Crystal record: TiRuCN (P4/mmm)

This crystal was derived from TiMoCN (P4/mmm; itself made from TiN by substitution) by replacing Mo by Ru.

How was it computed?
The geometry is from PBEsol (GPAW, 850 eV cutoff) under symmetry constraints. Single-point runs followed with r2SCAN+rVV10 (VASP). Values from the machine-learned potential SevenNet-l3i5 follow a separate relaxation.

Computing times, on virtual CPUs of a shared server
Method | k-points | One run
PBEsol (GPAW) | 12×12×9 | 2.4 min on 8 CPUs
r2SCAN+rVV10 (VASP) | 12×12×9 | not given
SevenNet-l3i5 | n/a | under 1 s on 1 CPU
One run is the wall time to compute the 4-atom cell from scratch, at fixed geometry with those k-points, plus any analysis of its bands, orbitals and charges, which differs between methods.

A machine-learned potential finds that this structure, once disturbed, distorts and gains at least 40 meV per atom. The density of states is a broadened average over interpolated bands, and can be 20% or more from the value at the Fermi level itself. The formation energy's elemental references include diamond-cubic C. The Fermi velocity is from interpolated bands, which at times puts it 10 to 20% too low. The spins were started parallel, and another order may lie lower.

Where are the atoms?
The crystal is tetragonal (P4/mmm). Its primitive cell in extended XYZ format, in Å:
4
Lattice="3.0592 0 0 0 3.0592 0 0 0 4.1307" pbc="T T T"
C 1.53 1.53 0
N 0 0 2.065
Ti 0 0 0
Ru 1.53 1.53 2.065

What does the calculation predict?
Property | PBEsol | SevenNet-l3i5 | r2SCAN+rVV10
Formation energy (eV/atom) | −0.251 | −0.182 | n/a
Spin moment per atom (μB) | 0.05 | n/a | 0.11
Volume per atom (Å³) | 9.66 | 10.11 | n/a
Bulk modulus (GPa) | n/a | 280 | n/a
Density of states at E_F (states/eV per atom) | 0.85 | n/a | 0.74
Mean Fermi velocity (10⁵ m/s) | 3.3 | n/a | 3.5

It has no band gap in PBEsol, and the states at the Fermi level are mainly Ru d.

What is known of its stability?
At 0 K, SevenNet-l3i5 finds it unstable, with imaginary vibration at the zone centre (down to 240i cm⁻¹).